Relaxed structures: InAl5

A uniaxial stress strained InAl5 along [001]. Positive strain is tensile. Indices refer to the conventional cell of the ordered crystal (P2/m). On the cubic axes of the simpler crystal in which Al and In aren't told apart, [001] is of the type <111>. The atoms and the rest of the lattice relaxed, so that the only stress is the imposed one.

InAl5 (P2/m), -1.2% uniaxial strain along [001], relaxed in PBE (VASP):
{"group": "P2/m", "cell": {"a": 5.153, "b": 2.981, "c": 7.117, "beta": 90.65}, "sites": [["Al", "1a", 0, 0, 0], ["Al", "2m", 0.3254, 0, 0.6481], ["Al", "2n", 0.1533, 0.5, 0.3332], ["In", "1e", 0.5, 0.5, 0]]}

InAl5 (P2/m), +1.2% uniaxial strain along [001], relaxed in PBE (VASP):
{"group": "P2/m", "cell": {"a": 5.109, "b": 2.981, "c": 7.289, "beta": 90.79}, "sites": [["Al", "1a", 0, 0, 0], ["Al", "2m", 0.3267, 0, 0.6473], ["Al", "2n", 0.1548, 0.5, 0.3344], ["In", "1e", 0.5, 0.5, 0]]}

InAl5 (P2/m), +2.4% uniaxial strain along [001], relaxed in PBE (VASP):
{"group": "P2/m", "cell": {"a": 5.091, "b": 2.98, "c": 7.376, "beta": 91.07}, "sites": [["Al", "1a", 0, 0, 0], ["Al", "2m", 0.3279, 0, 0.6467], ["Al", "2n", 0.155, 0.5, 0.3348], ["In", "1e", 0.5, 0.5, 0]]}

InAl5 (P2/m), +2.4% uniaxial strain along [001], other dimensions held, relaxed in PBE (VASP):
{"group": "P2/m", "cell": {"a": 5.133, "b": 2.98, "c": 7.376, "beta": 90.7}, "sites": [["Al", "1a", 0, 0, 0], ["Al", "2m", 0.3269, 0, 0.6465], ["Al", "2n", 0.1546, 0.5, 0.3347], ["In", "1e", 0.5, 0.5, 0]]}
